Relaxed structures: Mg2ZrTiS6

In Mg2ZrTiS6, every Ti atom was replaced by V, Sn or Hf. Each began in the structure of Mg2ZrTiS6, and the atoms and the lattice relaxed within its symmetry.

Mg2ZrHfS6 (R3), held on the lattice of Mg2ZrTiS6, relaxed in PBE:
{"group": "R3", "cell": {"a": 6.356, "c": 17.469}, "sites": [["Hf", "3a", 0, 0, 0.8422], ["Mg", "3a", 0, 0, 0.3494], ["Mg", "3a", 0, 0, 0.65], ["S", "9b", 0.0099, 0.6926, 0.7493], ["S", "9b", 0.0253, 0.3453, 0.9177], ["Zr", "3a", 0, 0, 0.1575]]}
